Crystal record: LaIrH6 (R-3m)

The starting structure is a calculated one from the Alexandria database (agm005785484).

The geometry is from r2SCAN (our DFT code, 500 eV cutoff) under symmetry constraints. Single-point runs followed with the hybrid HSE06 (our DFT code) and LDA+SOC (VASP). Values from PBEsol (our DFT code) follow a separate relaxation.

Computing times, on virtual CPUs of a shared AMD EPYC server
Method | k-points | One run
r2SCAN (our DFT code) | 7×7×7 | 15 s on 1 CPU
PBEsol (our DFT code) | 7×7×7 | 12 s on 1 CPU
LDA+SOC (VASP) | 7×7×7 | not given
r2SCAN+D3(BJ) (our DFT code) | 7×7×7 | 11 s on 1 CPU
HISS (our DFT code) | 4×4×4 | 24 s on 1 CPU
HSE06 (our DFT code) | 4×4×4 | 21 s on 1 CPU
One run is the wall time to compute the 8-atom cell from scratch, at fixed geometry with those k-points, plus any analysis of its bands, orbitals and charges, which differs between methods.

data_LaIrH6
_symmetry_space_group_name_H-M 'R-3m'
_symmetry_Int_Tables_number 166
_cell_length_a 4.673
_cell_length_b 4.673
_cell_length_c 11.918
_cell_angle_alpha 90
_cell_angle_beta 90
_cell_angle_gamma 120
loop_
_atom_site_label
_atom_site_fract_x
_atom_site_fract_y
_atom_site_fract_z
H1 0.5045 0.0091 0.091
La1 0 0 0
Ir1 0 0 0.5

Property | Method and value
Band gap (eV) | r2SCAN gives 3.01, HSE06 gives 3.57, PBEsol gives 2.35, LDA+SOC gives 2.13
Formation energy (eV/atom) | r2SCAN gives −0.611, PBEsol gives −0.574
Volume per atom (Å³) | r2SCAN gives 9.39, PBEsol gives 8.97
Mean static permittivity | r2SCAN gives 26.8, PBEsol gives 27.5
Bulk modulus (GPa) | PBEsol gives 75
Harmonic-mean electron mass (m_e) | r2SCAN gives 0.699, PBEsol gives 0.568, LDA+SOC gives 0.643
Harmonic-mean hole mass (m_e) | r2SCAN gives 0.47, PBEsol gives 0.42, LDA+SOC gives 0.43

In r2SCAN the gap is indirect; the conduction edge is mainly La d and Ir d.

At 0 K, r2SCAN finds no imaginary vibration at the zone centre, though the machine-learned potential MACE-MPA-0 finds it unstable, with imaginary vibration in a supercell of 64 atoms (down to 116i cm⁻¹).